Cubic LiScIrP from first principles

This crystal was built from LiScIrSb (F-43m) by replacing Sb by P.

Structure relaxed by r2SCAN in the program VASP. Also run on that structure: the hybrid HSE06 (VASP).

Computing times, on virtual CPUs of a shared Intel Xeon server
Method | k-points | One run
r2SCAN (VASP) | 9×9×9 | 69 s on 1 CPU
MS2 (VASP) | 9×9×9 | 49 s on 1 CPU
HSE06 (VASP) | 8×8×8 | 5.2 min on 4 CPUs
HSEsol (VASP) | 5×5×5 | 5.7 min on 2 CPUs
RPA@r2SCAN (VASP) | n/a | 46 min on 8 CPUs
One run is the wall time to compute the 4-atom cell from scratch, at fixed geometry with those k-points, plus any analysis of its bands, orbitals and charges, which differs between methods. HSE06 (VASP) takes its exact exchange from every second k-point along each axis. The RPA's time for a cell covers about twenty starts of its program, on the primitive cell and several k-meshes, which count as one run.

Spin-orbit coupling is left out of the gap, though the crystal holds Ir. The formation energy's elemental references include orthorhombic P. A mobility here is the drift mobility that phonons alone allow, with no impurities, defects or alloy disorder; a Hall mobility can be 0.6 to 2 times that. It is from the Boltzmann equation at the r2SCAN geometry, with bands fitted to a separate HSE06 run and spin–orbit coupling added. The phonons and couplings are PBEsol's, as the program for them takes no meta-GGA. The phonons are adjusted to match the speeds of sound and zone-centre vibrations of r2SCAN (VASP), and PBEsol's permittivity is lowered by a rule tuned to measured ones. In tests with r2SCAN the mobility was 0.7 to 1.2 times the highest measured one for the purest crystals (Si, Ge, GaAs and InP). Across 33 crystals this ratio was typically 1.3, as it was with PBEsol, and between 0.8 and 5 in four cases out of five. A change of under about 10% can be numerical.

Band gap (eV): r2SCAN gives 0.35, HSE06 gives 0.70
Formation energy (eV/atom): r2SCAN gives −0.861
Volume per atom (Å³): r2SCAN gives 14.01
Electron mobility at 300 K (mean over directions), in cm²/(V s): r2SCAN gives 449

In r2SCAN the gap is indirect; the valence edge is mainly Sc d and Ir p; the conduction edge is mainly P s, Ir s and Sc s. Local-orbital WC in the program PySCF disagrees on the band gap, giving 0.03 eV. All-electron LDA in the program FLEUR disagrees on the band gap, giving 0.04 eV.

At 0 K, r2SCAN finds no imaginary vibration at the zone centre. The RPA's numerical error is about 5 meV per atom in a crystal with a clear gap and 15 in one without, or at times three times that, so it doesn't resolve smaller differences. In RPA@r2SCAN (VASP), at the r2SCAN geometry, this crystal's formation energy from the elements is −0.739 eV/atom.

The crystal is cubic, F-43m (No. 216), with a = 6.074 Å. Its sites are Li 4a (0, 0, 0); Sc 4c (1/4, 1/4, 1/4); P 4d (1/4, 1/4, 3/4); Ir 4b (0, 0, 1/2).